Computed properties of CaHfSb2 (R3m)

This crystal was derived from CaTiSb2 (R3m) by replacing Ti by Hf.

Structure relaxed by r2SCAN in our DFT code. Relaxed separately: PBEsol (our DFT code), the machine-learned potential MACE-MPA-0 and MS0 (VASP).

Computing times, on virtual CPUs of a shared AMD EPYC server
Method | k-points | One run
r2SCAN (our DFT code) | 11×11×11 | 92 s on 1 CPU
r2SCAN (VASP) | 11×11×11 | not given
PBEsol (our DFT code) | 11×11×11 | 57 s on 1 CPU
LAK (VASP) | 11×11×11 | not given
MS0 (VASP) | 11×11×11 | not given
HSE12 (our DFT code) | 9×9×9 | 82 s on 8 CPUs
HSE06 (our DFT code) | 9×9×9 | 95 s on 8 CPUs
HSE06 (VASP) | 10×10×10 | not given
MACE-MPA-0 | n/a | under 1 s on 1 CPU
One run is the wall time to compute the 4-atom cell from scratch, at fixed geometry with those k-points, plus any analysis of its bands, orbitals and charges, which differs between methods. HSE06 (VASP) takes its exact exchange from every second k-point along each axis.

The Fermi velocity is from interpolated bands, which at times puts it 10 to 20% too low. MS0 is the first meta-GGA “made simple”. The density of states is a broadened average over interpolated bands, and can be 20% or more from the value at the Fermi level itself.

The crystal is trigonal (R3m). Its primitive cell in extended XYZ format, in Å:
4
Lattice="2.1004 3.6381 0 -2.1004 3.6381 0 0 -2.4254 7.4345" pbc="T T T"
Ca 0 0 0.003
Hf 0 4.851 3.651
Sb 0 2.425 2.042
Sb 0 0 5.321

Property | Method and value
Formation energy (eV/atom) | r2SCAN gives −0.853, PBEsol gives −0.709, MACE-MPA-0 gives −0.691, MS0 gives −0.683
Volume per atom (Å³) | r2SCAN gives 28.41, PBEsol gives 27.28, MACE-MPA-0 gives 28.47, MS0 gives 28.08
Bulk modulus (GPa) | PBEsol gives 59, MACE-MPA-0 gives 52
Density of states at E_F (states/eV per atom) | r2SCAN gives 0.23, PBEsol gives 0.28, MS0 gives 0.26
Shear modulus (GPa) | PBEsol gives 27, MACE-MPA-0 gives 28
Debye temperature from elasticity (K) | PBEsol gives 217, MACE-MPA-0 gives 222
Highest phonon at Γ (cm⁻¹) | r2SCAN gives 190, PBEsol gives 194, MACE-MPA-0 gives 172
Mean Fermi velocity (10⁵ m/s) | r2SCAN gives 5.5, PBEsol gives 6.0, MS0 gives 6.1

It has no band gap in r2SCAN, and the states at the Fermi level are mainly Hf d and Sb p. It has none in HSE12 or HSE06 either.

At 0 K, r2SCAN finds no imaginary vibration at the zone centre.